Relaxed structures: Pd3Te2

Films of Pd3Te2 with (100) faces were cut to different thicknesses. Each has the bulk's composition, and bare surfaces. The in-plane lattice was held at the bulk's, and all atoms relaxed.

The (100) surface of Pd3Te2 (Cmcm), 3.9 Å film, relaxed in r2SCAN:
20
Lattice="7.9487 0 0 0 12.7874 0 0 0 14.9403" pbc="T T F"
Te 0 6.394 5.137
Te 3.974 6.394 5.137
Pd 5.962 6.114 6.705
Pd 1.987 6.674 6.705
Te 1.987 2.446 6.79
Pd 0.312 4.417 6.837
Pd 3.662 4.417 6.837
Pd 4.286 8.371 6.837
Pd 7.637 8.371 6.837
Te 5.962 10.342 6.79
Pd 4.286 1.977 8.104
Pd 7.637 1.977 8.104
Pd 0.312 10.811 8.104
Pd 3.662 10.811 8.104
Pd 1.987 0.28 8.235
Te 5.962 3.948 8.151
Te 1.987 8.84 8.151
Pd 5.962 12.507 8.235
Te 0 0 9.803
Te 3.974 0 9.803

The (100) surface of Pd3Te2 (Cmcm), 3.9 Å film, relaxed in PBEsol:
20
Lattice="7.8933 0 0 0 12.526 0 0 0 14.9403" pbc="T T F"
Te 0 6.263 5.1
Te 3.947 6.263 5.1
Pd 5.92 6.001 6.674
Pd 1.973 6.525 6.674
Te 1.973 2.385 6.782
Pd 0.294 4.327 6.822
Pd 3.653 4.327 6.822
Pd 4.24 8.199 6.822
Pd 7.599 8.199 6.822
Te 5.92 10.141 6.782
Pd 4.24 1.936 8.118
Pd 7.599 1.936 8.118
Pd 0.294 10.59 8.118
Pd 3.653 10.59 8.118
Te 5.92 3.878 8.158
Te 1.973 8.648 8.158
Pd 1.973 0.262 8.267
Pd 5.92 12.264 8.267
Te 0 0 9.84
Te 3.947 0 9.84

The (100) surface of Pd3Te2 (Cmcm), 5.8 Å film, relaxed in r2SCAN:
30
Lattice="7.9487 0 0 0 12.7874 0 0 0 16.8806" pbc="T T F"
Te 1.987 3.057 6.37
Te 5.962 9.73 6.37
Pd 1.987 0.406 6.711
Te 0 6.394 6.715
Te 3.974 6.394 6.715
Pd 5.962 12.382 6.711
Pd 4.446 1.974 6.767
Pd 7.477 1.974 6.767
Pd 0.472 10.813 6.767
Pd 3.502 10.813 6.767
Te 0 0 8.44
Te 3.974 0 8.44
Te 5.962 3.28 8.44
Pd 0.568 4.298 8.44
Pd 3.406 4.298 8.44
Pd 5.962 5.981 8.44
Pd 1.987 6.806 8.44
Pd 4.543 8.49 8.44
Pd 7.38 8.49 8.44
Te 1.987 9.507 8.44
Pd 4.446 1.974 10.114
Pd 7.477 1.974 10.114
Pd 0.472 10.813 10.114
Pd 3.502 10.813 10.114
Pd 1.987 0.406 10.17
Te 0 6.394 10.165
Te 3.974 6.394 10.165
Pd 5.962 12.382 10.17
Te 1.987 3.057 10.51
Te 5.962 9.73 10.51

The (100) surface of Pd3Te2 (Cmcm), 5.8 Å film, relaxed in PBEsol:
30
Lattice="7.8933 0 0 0 12.526 0 0 0 16.8806" pbc="T T F"
Te 1.973 3.022 6.38
Te 5.92 9.504 6.38
Pd 1.973 0.392 6.703
Te 0 6.263 6.719
Te 3.947 6.263 6.719
Pd 5.92 12.134 6.703
Pd 4.407 1.946 6.759
Pd 7.433 1.946 6.759
Pd 0.46 10.58 6.759
Pd 3.486 10.58 6.759
Te 0 0 8.44
Te 3.947 0 8.44
Te 5.92 3.204 8.44
Pd 0.555 4.192 8.44
Pd 3.391 4.192 8.44
Pd 5.92 5.861 8.44
Pd 1.973 6.665 8.44
Pd 4.502 8.334 8.44
Pd 7.338 8.334 8.44
Te 1.973 9.322 8.44
Pd 4.407 1.946 10.122
Pd 7.433 1.946 10.122
Pd 0.46 10.58 10.122
Pd 3.486 10.58 10.122
Pd 1.973 0.392 10.178
Te 0 6.263 10.162
Te 3.947 6.263 10.162
Pd 5.92 12.134 10.178
Te 1.973 3.022 10.501
Te 5.92 9.504 10.501

The (100) surface of Pd3Te2 (Cmcm), 7.8 Å film, relaxed in r2SCAN:
40
Lattice="7.9487 0 0 0 12.7874 0 0 0 18.8209" pbc="T T F"
Te 1.987 2.862 6.199
Te 5.962 9.926 6.199
Te 0 6.394 6.323
Te 3.974 6.394 6.323
Pd 4.365 1.867 7.041
Pd 7.558 1.867 7.041
Pd 0.39 10.92 7.041
Pd 3.584 10.92 7.041
Pd 1.987 0.416 7.188
Pd 5.962 12.372 7.188
Pd 0.566 4.4 8.046
Pd 3.408 4.4 8.046
Pd 5.962 5.772 8.012
Pd 1.987 7.016 8.012
Pd 4.54 8.387 8.046
Pd 7.383 8.387 8.046
Te 5.962 3.181 8.609
Te 1.987 9.606 8.609
Te 0 0 8.882
Te 3.974 0 8.882
Te 0 6.394 9.939
Te 3.974 6.394 9.939
Te 1.987 3.213 10.212
Te 5.962 9.575 10.212
Pd 1.987 0.622 10.809
Pd 4.54 1.993 10.775
Pd 7.383 1.993 10.775
Pd 0.566 10.794 10.775
Pd 3.408 10.794 10.775
Pd 5.962 12.165 10.809
Pd 5.962 5.978 11.633
Pd 1.987 6.809 11.633
Pd 0.39 4.526 11.78
Pd 3.584 4.526 11.78
Pd 4.365 8.261 11.78
Pd 7.558 8.261 11.78
Te 0 0 12.498
Te 3.974 0 12.498
Te 5.962 3.532 12.621
Te 1.987 9.255 12.621

The (100) surface of Pd3Te2 (Cmcm), 7.8 Å film, relaxed in PBEsol:
40
Lattice="7.8933 0 0 0 12.526 0 0 0 18.8209" pbc="T T F"
Te 1.973 2.83 6.209
Te 5.92 9.696 6.209
Te 0 6.263 6.336
Te 3.947 6.263 6.336
Pd 4.342 1.833 7.017
Pd 7.497 1.833 7.017
Pd 0.396 10.693 7.017
Pd 3.551 10.693 7.017
Pd 1.973 0.41 7.178
Pd 5.92 12.116 7.178
Pd 5.92 5.667 8.032
Pd 1.973 6.859 8.032
Pd 0.552 4.293 8.059
Pd 3.395 4.293 8.059
Pd 4.499 8.233 8.059
Pd 7.341 8.233 8.059
Te 5.92 3.103 8.63
Te 1.973 9.423 8.63
Te 0 0 8.883
Te 3.947 0 8.883
Te 0 6.263 9.938
Te 3.947 6.263 9.938
Te 1.973 3.16 10.191
Te 5.92 9.366 10.191
Pd 1.973 0.596 10.789
Pd 4.499 1.97 10.762
Pd 7.341 1.97 10.762
Pd 0.552 10.556 10.762
Pd 3.395 10.556 10.762
Pd 5.92 11.93 10.789
Pd 5.92 5.853 11.643
Pd 1.973 6.673 11.643
Pd 0.396 4.43 11.804
Pd 3.551 4.43 11.804
Pd 4.342 8.096 11.804
Pd 7.497 8.096 11.804
Te 0 0 12.485
Te 3.947 0 12.485
Te 5.92 3.433 12.612
Te 1.973 9.093 12.612
